Relaxed structures: Ta4Co5

Films of Ta4Co5 with (100) faces were cut to different thicknesses. Each has the bulk's composition, and bare surfaces. Indices refer to the conventional cell of the ordered crystal (I4/mmm). On the cubic axes of the simpler crystal in which Co and Ta aren't told apart, (100) is of the type {110}. The in-plane lattice was held at the bulk's, and all atoms relaxed.

The (100) surface of Ta4Co5 (I4/mmm), 4.0 Å film, spin-polarized, relaxed in PBEsol:
9
Lattice="8.0098 0 0 0 3.7243 0 0 0 16.1135" pbc="T T F"
Ta 0 0 6.673
Co 2.819 0 6.935
Co 5.191 0 6.935
Ta 1.495 1.862 8.057
Co 4.005 1.862 8.057
Ta 6.515 1.862 8.057
Co 2.819 0 9.178
Co 5.191 0 9.178
Ta 0 0 9.441

The (100) surface of Ta4Co5 (I4/mmm), 8.0 Å film, relaxed in PBEsol:
18
Lattice="8.0098 0 0 0 3.7243 0 0 0 20.1184" pbc="T T F"
Ta 0 0 6.57
Co 2.592 0 6.933
Co 5.418 0 6.933
Co 4.005 1.862 7.954
Ta 1.506 1.862 8.07
Ta 6.504 1.862 8.07
Co 2.672 0 9.364
Co 5.337 0 9.364
Ta 0 0 9.722
Ta 4.005 1.862 10.396
Co 1.333 1.862 10.755
Co 6.677 1.862 10.755
Ta 2.499 0 12.048
Ta 5.511 0 12.048
Co 0 0 12.165
Co 1.413 1.862 13.186
Co 6.597 1.862 13.186
Ta 4.005 1.862 13.548

The (100) surface of Ta4Co5 (I4/mmm), 12.0 Å film, relaxed in PBEsol:
27
Lattice="8.0098 0 0 0 3.7243 0 0 0 24.1232" pbc="T T F"
Ta 0 0 6.551
Co 2.628 0 6.948
Co 5.382 0 6.948
Co 4.005 1.862 7.984
Ta 1.514 1.862 8.056
Ta 6.496 1.862 8.056
Co 2.667 0 9.409
Co 5.343 0 9.409
Ta 0 0 9.624
Ta 4.005 1.862 10.44
Co 1.297 1.862 10.793
Co 6.713 1.862 10.793
Co 0 0 12.062
Ta 2.461 0 12.062
Ta 5.549 0 12.062
Co 1.297 1.862 13.33
Co 6.713 1.862 13.33
Ta 4.005 1.862 13.683
Ta 0 0 14.499
Co 2.667 0 14.714
Co 5.343 0 14.714
Ta 1.514 1.862 16.068
Co 4.005 1.862 16.139
Ta 6.496 1.862 16.068
Co 2.628 0 17.175
Co 5.382 0 17.175
Ta 0 0 17.572

The (100) surface of Ta4Co5 (I4/mmm), 16.0 Å film, relaxed in PBEsol:
36
Lattice="8.0098 0 0 0 3.7243 0 0 0 28.1281" pbc="T T F"
Ta 0 0 6.546
Co 2.617 0 6.95
Co 5.393 0 6.95
Co 4.005 1.862 7.97
Ta 1.506 1.862 8.06
Ta 6.503 1.862 8.06
Co 2.661 0 9.416
Co 5.349 0 9.416
Ta 0 0 9.638
Ta 4.005 1.862 10.417
Co 1.29 1.862 10.82
Co 6.72 1.862 10.82
Co 0 0 12.089
Ta 2.452 0 12.05
Ta 5.558 0 12.05
Co 1.3 1.862 13.38
Co 6.71 1.862 13.38
Ta 4.005 1.862 13.594
Ta 0 0 14.534
Co 2.705 0 14.749
Co 5.305 0 14.749
Co 4.005 1.862 16.039
Ta 1.553 1.862 16.078
Ta 6.457 1.862 16.078
Co 2.715 0 17.308
Co 5.295 0 17.308
Ta 0 0 17.711
Ta 4.005 1.862 18.491
Co 1.344 1.862 18.712
Co 6.666 1.862 18.712
Ta 2.499 0 20.068
Ta 5.511 0 20.068
Co 0 0 20.158
Co 1.388 1.862 21.179
Co 6.622 1.862 21.179
Ta 4.005 1.862 21.582
